Relaxed structures: HfTiMoPd

In HfTiMoPd, every Hf atom was replaced by Zr or Ta. Each began in the structure of HfTiMoPd, and the atoms and the lattice relaxed within its symmetry.

HfTiMoPd (P4mm), relaxed in mBEEF (VASP):
{"group": "P4mm", "cell": {"a": 3.229, "c": 6.333}, "sites": [["Hf", "1a", 0, 0, 0.9985], ["Mo", "1b", 0.5, 0.5, 0.2534], ["Pd", "1b", 0.5, 0.5, 0.737], ["Ti", "1a", 0, 0, 0.4794]]}

HfTiMoPd (P4mm), relaxed in r2SCAN+rVV10 (VASP):
{"group": "P4mm", "cell": {"a": 3.241, "c": 6.37}, "sites": [["Hf", "1a", 0, 0, 0.9972], ["Mo", "1b", 0.5, 0.5, 0.2554], ["Pd", "1b", 0.5, 0.5, 0.7368], ["Ti", "1a", 0, 0, 0.479]]}

HfTiMoPd (P4mm), relaxed in optB88-vdW (SIESTA):
{"group": "P4mm", "cell": {"a": 3.261, "c": 6.405}, "sites": [["Hf", "1a", 0, 0, 0.9991], ["Mo", "1b", 0.5, 0.5, 0.2558], ["Pd", "1b", 0.5, 0.5, 0.7351], ["Ti", "1a", 0, 0, 0.4783]]}

ZrTiMoPd (P4mm), relaxed in PBEsol (VASP):
{"group": "P4mm", "cell": {"a": 3.236, "c": 6.355}, "sites": [["Mo", "1b", 0.5, 0.5, 0.2578], ["Pd", "1b", 0.5, 0.5, 0.732], ["Ti", "1a", 0, 0, 0.4798], ["Zr", "1a", 0, 0, 0.9989]]}

ZrTiMoPd (P4mm), relaxed in mBEEF (VASP):
{"group": "P4mm", "cell": {"a": 3.249, "c": 6.386}, "sites": [["Mo", "1b", 0.5, 0.5, 0.2567], ["Pd", "1b", 0.5, 0.5, 0.7319], ["Ti", "1a", 0, 0, 0.4803], ["Zr", "1a", 0, 0, 0.9996]]}

ZrTiMoPd (P4mm), relaxed in optB88-vdW (SIESTA):
{"group": "P4mm", "cell": {"a": 3.274, "c": 6.433}, "sites": [["Mo", "1b", 0.5, 0.5, 0.2578], ["Pd", "1b", 0.5, 0.5, 0.7315], ["Ti", "1a", 0, 0, 0.479], ["Zr", "1a", 0, 0, 0.0001]]}

TaTiMoPd (P4mm), relaxed in PBEsol (VASP):
{"group": "P4mm", "cell": {"a": 3.199, "c": 6.177}, "sites": [["Mo", "1b", 0.5, 0.5, 0.2451], ["Pd", "1b", 0.5, 0.5, 0.7374], ["Ta", "1a", 0, 0, 0.0041], ["Ti", "1a", 0, 0, 0.4818]]}

TaTiMoPd (P4mm), relaxed in mBEEF (VASP):
{"group": "P4mm", "cell": {"a": 3.201, "c": 6.181}, "sites": [["Mo", "1b", 0.5, 0.5, 0.2424], ["Pd", "1b", 0.5, 0.5, 0.7382], ["Ta", "1a", 0, 0, 0.0051], ["Ti", "1a", 0, 0, 0.4826]]}

TaTiMoPd (P4mm), relaxed in r2SCAN+rVV10 (VASP):
{"group": "P4mm", "cell": {"a": 3.217, "c": 6.215}, "sites": [["Mo", "1b", 0.5, 0.5, 0.2442], ["Pd", "1b", 0.5, 0.5, 0.7376], ["Ta", "1a", 0, 0, 0.0041], ["Ti", "1a", 0, 0, 0.4825]]}

TaTiMoPd (P4mm), relaxed in optB88-vdW (SIESTA):
{"group": "P4mm", "cell": {"a": 3.231, "c": 6.259}, "sites": [["Mo", "1b", 0.5, 0.5, 0.2447], ["Pd", "1b", 0.5, 0.5, 0.7364], ["Ta", "1a", 0, 0, 0.0055], ["Ti", "1a", 0, 0, 0.4818]]}

TaTiMoPd (P4mm), held on the lattice of HfTiMoPd, relaxed in r2SCAN (VASP):
{"group": "P4mm", "cell": {"a": 3.249, "c": 6.386}, "sites": [["Mo", "1b", 0.5, 0.5, 0.2428], ["Pd", "1b", 0.5, 0.5, 0.7392], ["Ta", "1a", 0, 0, 0.0068], ["Ti", "1a", 0, 0, 0.4796]]}

TaTiMoPd (P4mm), held on the lattice of HfTiMoPd, relaxed in PBEsol (VASP):
{"group": "P4mm", "cell": {"a": 3.224, "c": 6.321}, "sites": [["Mo", "1b", 0.5, 0.5, 0.244], ["Pd", "1b", 0.5, 0.5, 0.7388], ["Ta", "1a", 0, 0, 0.0061], ["Ti", "1a", 0, 0, 0.4795]]}

TaTiMoPd (P4mm), held on the lattice of HfTiMoPd, relaxed in mBEEF (VASP):
{"group": "P4mm", "cell": {"a": 3.229, "c": 6.333}, "sites": [["Mo", "1b", 0.5, 0.5, 0.241], ["Pd", "1b", 0.5, 0.5, 0.7394], ["Ta", "1a", 0, 0, 0.0075], ["Ti", "1a", 0, 0, 0.4805]]}

TaTiMoPd (P4mm), held on the lattice of HfTiMoPd, relaxed in optB88-vdW (SIESTA):
{"group": "P4mm", "cell": {"a": 3.261, "c": 6.405}, "sites": [["Mo", "1b", 0.5, 0.5, 0.2435], ["Pd", "1b", 0.5, 0.5, 0.7377], ["Ta", "1a", 0, 0, 0.0079], ["Ti", "1a", 0, 0, 0.4794]]}
